Relaxed structures: In2Ga2AlN5

A uniaxial stress strained In2Ga2AlN5 along [010]. Positive strain is tensile. Indices refer to the conventional cell of the ordered crystal (C2221). On the tetragonal axes of the simpler crystal in which Al and Ga aren't told apart, [010] is of the type <001>. The atoms and the rest of the lattice relaxed, so that the only stress is the imposed one.

In2Ga2AlN5 (C2221), -1% uniaxial strain along [010], relaxed in PBE (VASP):
{"group": "C222_1", "cell": {"a": 4.718, "b": 23.504, "c": 4.718}, "sites": [["Al", "4b", 0, 0.1593, 0.75], ["Ga", "4b", 0, 0.25, 0.25], ["Ga", "4b", 0, 0.3405, 0.75], ["In", "4b", 0, 0.0574, 0.25], ["In", "4b", 0, 0.4423, 0.25], ["N", "4a", 0.2488, 0.5, 0.5], ["N", "8c", 0.2432, 0.1158, 0.5063], ["N", "8c", 0.2435, 0.2036, 0.9934]]}

In2Ga2AlN5 (C2221), -0.5% uniaxial strain along [010], relaxed in PBE (VASP):
{"group": "C222_1", "cell": {"a": 4.709, "b": 23.623, "c": 4.709}, "sites": [["Al", "4b", 0, 0.1592, 0.75], ["Ga", "4b", 0, 0.25, 0.25], ["Ga", "4b", 0, 0.3406, 0.75], ["In", "4b", 0, 0.0573, 0.25], ["In", "4b", 0, 0.4424, 0.25], ["N", "4a", 0.2488, 0.5, 0.5], ["N", "8c", 0.2432, 0.1156, 0.5063], ["N", "8c", 0.2435, 0.2035, 0.9934]]}

In2Ga2AlN5 (C2221), +0.5% uniaxial strain along [010], relaxed in PBE (VASP):
{"group": "C222_1", "cell": {"a": 4.692, "b": 23.86, "c": 4.692}, "sites": [["Al", "4b", 0, 0.1591, 0.75], ["Ga", "4b", 0, 0.25, 0.25], ["Ga", "4b", 0, 0.3407, 0.75], ["In", "4b", 0, 0.0572, 0.25], ["In", "4b", 0, 0.4425, 0.25], ["N", "4a", 0.2488, 0.5, 0.5], ["N", "8c", 0.2432, 0.1155, 0.5063], ["N", "8c", 0.2434, 0.2035, 0.9933]]}

In2Ga2AlN5 (C2221), +1% uniaxial strain along [010], relaxed in PBE (VASP):
{"group": "C222_1", "cell": {"a": 4.683, "b": 23.979, "c": 4.683}, "sites": [["Al", "4b", 0, 0.159, 0.75], ["Ga", "4b", 0, 0.25, 0.25], ["Ga", "4b", 0, 0.3407, 0.75], ["In", "4b", 0, 0.0572, 0.25], ["In", "4b", 0, 0.4426, 0.25], ["N", "4a", 0.2488, 0.5, 0.5], ["N", "8c", 0.2432, 0.1154, 0.5064], ["N", "8c", 0.2434, 0.2035, 0.9933]]}

In2Ga2AlN5 (C2221), +1% uniaxial strain along [010], other dimensions held, relaxed in PBE (VASP):
{"group": "C222_1", "cell": {"a": 4.7, "b": 23.979, "c": 4.7}, "sites": [["Al", "4b", 0, 0.159, 0.75], ["Ga", "4b", 0, 0.25, 0.25], ["Ga", "4b", 0, 0.3407, 0.75], ["In", "4b", 0, 0.0572, 0.25], ["In", "4b", 0, 0.4426, 0.25], ["N", "4a", 0.2488, 0.5, 0.5], ["N", "8c", 0.2432, 0.1154, 0.5064], ["N", "8c", 0.2434, 0.2035, 0.9933]]}
